Relaxed structures: IrSiTe

In IrSiTe, every Te atom was replaced by S or Se. Each began in the structure of IrSiTe, and the atoms and the lattice relaxed within its symmetry.

IrSiTe (P21/c), relaxed in r2SCAN (our DFT code):
{"group": "P2_1/c", "cell": {"a": 6.358, "b": 6.29, "c": 6.363, "beta": 113.53}, "sites": [["Ir", "4e", 0.2108, 0.5159, 0.7058], ["Si", "4e", 0.1429, 0.6478, 0.3328], ["Te", "4e", 0.3405, 0.119, 0.6418]]}

IrSiTe (P21/c), relaxed in PBEsol (our DFT code):
{"group": "P2_1/c", "cell": {"a": 6.309, "b": 6.262, "c": 6.337, "beta": 113.8}, "sites": [["Ir", "4e", 0.212, 0.5148, 0.7046], ["Si", "4e", 0.1438, 0.6493, 0.3318], ["Te", "4e", 0.3394, 0.1199, 0.64]]}

IrSiTe (P21/c), relaxed in AM05 (VASP):
{"group": "P2_1/c", "cell": {"a": 6.296, "b": 6.255, "c": 6.33, "beta": 113.85}, "sites": [["Ir", "4e", 0.2125, 0.5144, 0.7045], ["Si", "4e", 0.1439, 0.6495, 0.3314], ["Te", "4e", 0.339, 0.1199, 0.6394]]}

IrSiTe (P21/c), relaxed in GAM (VASP):
{"group": "P2_1/c", "cell": {"a": 6.379, "b": 6.335, "c": 6.391, "beta": 113.18}, "sites": [["Ir", "4e", 0.2099, 0.5173, 0.7033], ["Si", "4e", 0.1421, 0.6455, 0.3295], ["Te", "4e", 0.3374, 0.1167, 0.6398]]}

IrSiTe (P21/c), relaxed in r2SCAN+rVV10 (our DFT code):
{"group": "P2_1/c", "cell": {"a": 6.337, "b": 6.275, "c": 6.346, "beta": 113.63}, "sites": [["Ir", "4e", 0.2112, 0.5156, 0.7057], ["Si", "4e", 0.1435, 0.6477, 0.3324], ["Te", "4e", 0.3402, 0.1193, 0.6416]]}

IrSiS (P21/c), relaxed in PBEsol (our DFT code):
{"group": "P2_1/c", "cell": {"a": 5.808, "b": 5.862, "c": 5.937, "beta": 112.0}, "sites": [["Ir", "4e", 0.2314, 0.5021, 0.707], ["S", "4e", 0.3381, 0.1147, 0.6309], ["Si", "4e", 0.1617, 0.6316, 0.3147]]}

IrSiS (P21/c), relaxed in GAM (VASP):
{"group": "P2_1/c", "cell": {"a": 5.905, "b": 5.944, "c": 5.971, "beta": 111.23}, "sites": [["Ir", "4e", 0.2255, 0.5073, 0.7076], ["S", "4e", 0.3392, 0.1076, 0.6395], ["Si", "4e", 0.1602, 0.6281, 0.3148]]}

IrSiS (P21/c), relaxed in r2SCAN+rVV10 (our DFT code):
{"group": "P2_1/c", "cell": {"a": 5.843, "b": 5.884, "c": 5.943, "beta": 111.72}, "sites": [["Ir", "4e", 0.2288, 0.5046, 0.7077], ["S", "4e", 0.3389, 0.1131, 0.6349], ["Si", "4e", 0.161, 0.6305, 0.3159]]}

IrSiSe (P21/c), relaxed in PBEsol (our DFT code):
{"group": "P2_1/c", "cell": {"a": 6.022, "b": 6.03, "c": 6.098, "beta": 112.56}, "sites": [["Ir", "4e", 0.2218, 0.5087, 0.7054], ["Se", "4e", 0.3391, 0.1173, 0.6352], ["Si", "4e", 0.1527, 0.6399, 0.3225]]}

IrSiSe (P21/c), relaxed in AM05 (VASP):
{"group": "P2_1/c", "cell": {"a": 6.016, "b": 6.025, "c": 6.093, "beta": 112.6}, "sites": [["Ir", "4e", 0.2221, 0.5083, 0.7053], ["Se", "4e", 0.3387, 0.1173, 0.6348], ["Si", "4e", 0.1527, 0.6399, 0.322]]}

IrSiSe (P21/c), relaxed in GAM (VASP):
{"group": "P2_1/c", "cell": {"a": 6.14, "b": 6.121, "c": 6.158, "beta": 111.79}, "sites": [["Ir", "4e", 0.2162, 0.5129, 0.7051], ["Se", "4e", 0.339, 0.112, 0.6409], ["Si", "4e", 0.1501, 0.6369, 0.3226]]}

IrSiSe (P21/c), relaxed in r2SCAN+rVV10 (our DFT code):
{"group": "P2_1/c", "cell": {"a": 6.053, "b": 6.044, "c": 6.1, "beta": 112.34}, "sites": [["Ir", "4e", 0.22, 0.5103, 0.7063], ["Se", "4e", 0.3399, 0.1161, 0.6384], ["Si", "4e", 0.1523, 0.6384, 0.3233]]}

IrSiSe (P21/c), held on the lattice of IrSiTe, relaxed in r2SCAN (our DFT code):
{"group": "P2_1/c", "cell": {"a": 6.358, "b": 6.29, "c": 6.363, "beta": 113.53}, "sites": [["Ir", "4e", 0.2141, 0.5151, 0.7085], ["Se", "4e", 0.3422, 0.1124, 0.6425], ["Si", "4e", 0.1464, 0.6408, 0.3294]]}

IrSiSe (P21/c), held on the lattice of IrSiTe, relaxed in PBEsol (our DFT code):
{"group": "P2_1/c", "cell": {"a": 6.309, "b": 6.262, "c": 6.337, "beta": 113.8}, "sites": [["Ir", "4e", 0.2171, 0.5127, 0.708], ["Se", "4e", 0.342, 0.1148, 0.6394], ["Si", "4e", 0.1472, 0.6429, 0.3288]]}

IrSiSe (P21/c), held on the lattice of IrSiTe, relaxed in GAM (VASP):
{"group": "P2_1/c", "cell": {"a": 6.381, "b": 6.335, "c": 6.392, "beta": 113.19}, "sites": [["Ir", "4e", 0.2097, 0.5183, 0.7066], ["Se", "4e", 0.3389, 0.1068, 0.6452], ["Si", "4e", 0.1465, 0.6368, 0.3271]]}

IrSiSe (P21/c), held on the lattice of IrSiTe, relaxed in r2SCAN+rVV10 (our DFT code):
{"group": "P2_1/c", "cell": {"a": 6.337, "b": 6.275, "c": 6.346, "beta": 113.63}, "sites": [["Ir", "4e", 0.2148, 0.5145, 0.7085], ["Se", "4e", 0.342, 0.1131, 0.6423], ["Si", "4e", 0.147, 0.6408, 0.329]]}
